Relaxed structures: RuRh2Pd

Films of RuRh2Pd with (11-20) faces were cut to different thicknesses. Each has the bulk's composition, and bare surfaces. The in-plane lattice was held at the bulk's, and all atoms relaxed.

RuRh2Pd (R-3m), relaxed in r2SCAN+SOC:
{"group": "R-3m", "cell": {"a": 2.698, "c": 26.575}, "sites": [["Pd", "3b", 0, 0, 0.5], ["Rh", "6c", 0, 0, 0.2532], ["Ru", "3a", 0, 0, 0]]}

The (11-20) surface of RuRh2Pd (R-3m), 4.0 Å film, relaxed in r2SCAN:
12
Lattice="8.9943 0.0021 0 -0.8098 4.6007 0 0 0 15.6827" pbc="T T F"
Pd 4.497 0.001 6.494
Rh 1.932 1.173 6.608
Rh 6.253 3.43 6.608
Ru -0.405 2.3 6.652
Ru 0 0 7.841
Rh 6.597 1.146 7.841
Pd 4.092 2.301 7.841
Rh 1.588 3.457 7.841
Ru -0.405 2.3 9.03
Rh 1.932 1.173 9.075
Rh 6.253 3.43 9.075
Pd 4.497 0.001 9.188

The (11-20) surface of RuRh2Pd (R-3m), 4.0 Å film, relaxed in PBEsol:
12
Lattice="8.9347 0 0 -0.8055 4.5762 0 0 0 15.6827" pbc="T T F"
Pd 4.467 0 6.507
Rh 1.927 1.16 6.607
Rh 6.202 3.416 6.607
Ru -0.403 2.288 6.651
Ru 0 0 7.841
Rh 6.548 1.141 7.841
Pd 4.065 2.288 7.841
Rh 1.581 3.436 7.841
Ru -0.403 2.288 9.031
Rh 1.927 1.16 9.075
Rh 6.202 3.416 9.075
Pd 4.467 0 9.176

The (11-20) surface of RuRh2Pd (R-3m), 4.0 Å film, relaxed in r2SCAN+SOC:
12
Lattice="8.9943 0.0017 0 -0.81 4.6017 0 0 0 15.6827" pbc="T T F"
Pd 4.497 0.001 6.495
Rh 1.932 1.174 6.607
Rh 6.252 3.429 6.607
Ru -0.405 2.301 6.652
Ru 0 0 7.841
Rh 6.596 1.144 7.841
Pd 4.092 2.302 7.841
Rh 1.588 3.459 7.841
Ru -0.405 2.301 9.03
Rh 1.932 1.174 9.076
Rh 6.252 3.429 9.076
Pd 4.497 0.001 9.188

The (11-20) surface of RuRh2Pd (R-3m), 5.4 Å film, relaxed in r2SCAN:
16
Lattice="8.9943 0.0021 0 -0.8098 4.6007 0 0 0 17.0241" pbc="T T F"
Pd 4.497 0.001 6.468
Rh 1.903 1.204 6.634
Rh 6.281 3.398 6.634
Ru -0.405 2.3 6.743
Rh 6.591 1.11 7.718
Rh 1.593 3.493 7.718
Ru 0 0 7.774
Pd 4.092 2.301 7.773
Pd 4.497 0.001 9.251
Rh 1.998 1.193 9.306
Ru -0.405 2.3 9.25
Rh 6.186 3.41 9.306
Ru 0 0 10.281
Rh 6.686 1.098 10.39
Rh 1.499 3.505 10.39
Pd 4.092 2.301 10.556

The (11-20) surface of RuRh2Pd (R-3m), 5.4 Å film, relaxed in PBEsol:
16
Lattice="8.9347 0 0 -0.8055 4.5762 0 0 0 17.0241" pbc="T T F"
Pd 4.467 0 6.49
Rh 1.905 1.192 6.638
Rh 6.224 3.385 6.638
Ru -0.403 2.288 6.734
Rh 6.545 1.109 7.744
Rh 1.584 3.467 7.744
Ru 0 0 7.788
Pd 4.065 2.288 7.78
Pd 4.467 0 9.244
Ru -0.403 2.288 9.236
Rh 1.987 1.179 9.28
Rh 6.142 3.397 9.28
Ru 0 0 10.29
Rh 6.627 1.096 10.386
Rh 1.502 3.48 10.386
Pd 4.065 2.288 10.534

The (11-20) surface of RuRh2Pd (R-3m), 5.4 Å film, relaxed in r2SCAN+SOC:
16
Lattice="8.9943 0.0017 0 -0.81 4.6017 0 0 0 17.0241" pbc="T T F"
Pd 4.497 0.001 6.469
Rh 1.905 1.204 6.632
Rh 6.279 3.399 6.632
Ru -0.405 2.301 6.742
Rh 6.59 1.111 7.721
Rh 1.594 3.493 7.721
Ru 0 0 7.774
Pd 4.092 2.302 7.772
Pd 4.497 0.001 9.252
Rh 1.999 1.192 9.304
Ru -0.405 2.301 9.25
Rh 6.185 3.412 9.304
Ru 0 0 10.282
Rh 6.684 1.098 10.392
Rh 1.5 3.505 10.392
Pd 4.092 2.302 10.555

The (11-20) surface of RuRh2Pd (R-3m), 6.7 Å film, relaxed in r2SCAN:
20
Lattice="8.9943 0.0021 0 -0.8098 4.6007 0 0 0 18.3654" pbc="T T F"
Pd 4.497 0.001 6.466
Rh 1.916 1.165 6.615
Rh 6.269 3.438 6.615
Ru -0.405 2.3 6.687
Ru 0 0 7.828
Rh 6.61 1.153 7.77
Pd 4.092 2.301 7.752
Rh 1.574 3.45 7.77
Pd 4.497 0.001 9.183
Rh 1.986 1.154 9.183
Ru -0.405 2.3 9.183
Rh 6.198 3.449 9.183
Ru 0 0 10.538
Rh 6.61 1.153 10.595
Pd 4.092 2.301 10.614
Rh 1.574 3.45 10.595
Ru -0.405 2.3 11.678
Rh 1.916 1.165 11.751
Rh 6.269 3.438 11.751
Pd 4.497 0.001 11.899

The (11-20) surface of RuRh2Pd (R-3m), 6.7 Å film, relaxed in PBEsol:
20
Lattice="8.9347 0 0 -0.8055 4.5762 0 0 0 18.3654" pbc="T T F"
Pd 4.467 0 6.489
Rh 1.915 1.158 6.627
Rh 6.214 3.419 6.627
Ru -0.403 2.288 6.689
Ru 0 0 7.836
Rh 6.558 1.141 7.792
Pd 4.065 2.288 7.764
Rh 1.571 3.435 7.792
Pd 4.467 0 9.183
Rh 1.977 1.15 9.183
Ru -0.403 2.288 9.183
Rh 6.152 3.427 9.183
Ru 0 0 10.53
Rh 6.558 1.141 10.574
Pd 4.065 2.288 10.601
Rh 1.571 3.435 10.574
Rh 1.915 1.158 11.739
Ru -0.403 2.288 11.676
Rh 6.214 3.419 11.739
Pd 4.467 0 11.877

The (11-20) surface of RuRh2Pd (R-3m), 6.7 Å film, relaxed in r2SCAN+SOC:
20
Lattice="8.9943 0.0017 0 -0.81 4.6017 0 0 0 18.3654" pbc="T T F"
Pd 4.497 0.001 6.466
Rh 1.917 1.166 6.614
Rh 6.268 3.438 6.614
Ru -0.405 2.301 6.687
Ru 0 0 7.827
Rh 6.61 1.152 7.77
Pd 4.092 2.302 7.752
Rh 1.575 3.452 7.77
Pd 4.497 0.001 9.183
Rh 1.987 1.155 9.183
Ru -0.405 2.301 9.183
Rh 6.198 3.449 9.183
Ru 0 0 10.538
Rh 6.61 1.152 10.596
Pd 4.092 2.302 10.613
Rh 1.575 3.452 10.596
Ru -0.405 2.301 11.679
Rh 1.917 1.166 11.751
Rh 6.268 3.438 11.751
Pd 4.497 0.001 11.899

The (11-20) surface of RuRh2Pd (R-3m), 8.0 Å film, relaxed in r2SCAN:
24
Lattice="8.9943 0.0021 0 -0.8098 4.6007 0 0 0 19.7068" pbc="T T F"
Pd 4.497 0.001 6.44
Rh 1.917 1.183 6.598
Rh 6.267 3.419 6.598
Ru -0.405 2.3 6.724
Pd 4.092 2.301 7.747
Ru 0 0 7.797
Rh 6.609 1.134 7.841
Rh 1.576 3.469 7.841
Pd 4.497 0.001 9.154
Rh 1.978 1.148 9.156
Ru -0.405 2.3 9.223
Rh 6.206 3.455 9.156
Ru 0 0 10.484
Rh 6.611 1.155 10.55
Pd 4.092 2.301 10.553
Rh 1.573 3.448 10.55
Rh 1.981 1.169 11.866
Ru -0.405 2.3 11.91
Rh 6.204 3.434 11.866
Pd 4.497 0.001 11.96
Ru 0 0 12.983
Rh 6.672 1.119 13.109
Rh 1.512 3.484 13.109
Pd 4.092 2.301 13.267

The (11-20) surface of RuRh2Pd (R-3m), 8.0 Å film, relaxed in PBEsol:
24
Lattice="8.9347 0 0 -0.8055 4.5762 0 0 0 19.7068" pbc="T T F"
Pd 4.467 0 6.47
Rh 1.916 1.17 6.614
Rh 6.213 3.407 6.614
Ru -0.403 2.288 6.721
Ru 0 0 7.819
Rh 6.559 1.128 7.848
Pd 4.065 2.288 7.761
Rh 1.571 3.448 7.848
Pd 4.467 0 9.164
Rh 1.971 1.144 9.169
Ru -0.403 2.288 9.217
Rh 6.158 3.432 9.169
Ru 0 0 10.489
Rh 6.561 1.144 10.538
Pd 4.065 2.288 10.542
Rh 1.568 3.432 10.538
Pd 4.467 0 11.945
Rh 1.973 1.16 11.859
Ru -0.403 2.288 11.888
Rh 6.156 3.417 11.859
Ru 0 0 12.986
Rh 6.615 1.118 13.092
Rh 1.514 3.458 13.092
Pd 4.065 2.288 13.237

The (11-20) surface of RuRh2Pd (R-3m), 8.0 Å film, relaxed in r2SCAN+SOC:
24
Lattice="8.9943 0.0017 0 -0.81 4.6017 0 0 0 19.7068" pbc="T T F"
Pd 4.497 0.001 6.441
Rh 1.918 1.183 6.597
Rh 6.266 3.42 6.597
Ru -0.405 2.301 6.723
Pd 4.092 2.302 7.746
Ru 0 0 7.796
Rh 6.608 1.134 7.84
Rh 1.576 3.47 7.84
Pd 4.497 0.001 9.155
Rh 1.979 1.148 9.157
Ru -0.405 2.301 9.223
Rh 6.206 3.455 9.157
Ru 0 0 10.483
Rh 6.611 1.154 10.55
Pd 4.092 2.302 10.552
Rh 1.574 3.449 10.55
Rh 1.981 1.169 11.866
Ru -0.405 2.301 11.911
Rh 6.203 3.434 11.866
Pd 4.497 0.001 11.961
Ru 0 0 12.984
Rh 6.671 1.119 13.11
Rh 1.513 3.484 13.11
Pd 4.092 2.302 13.265
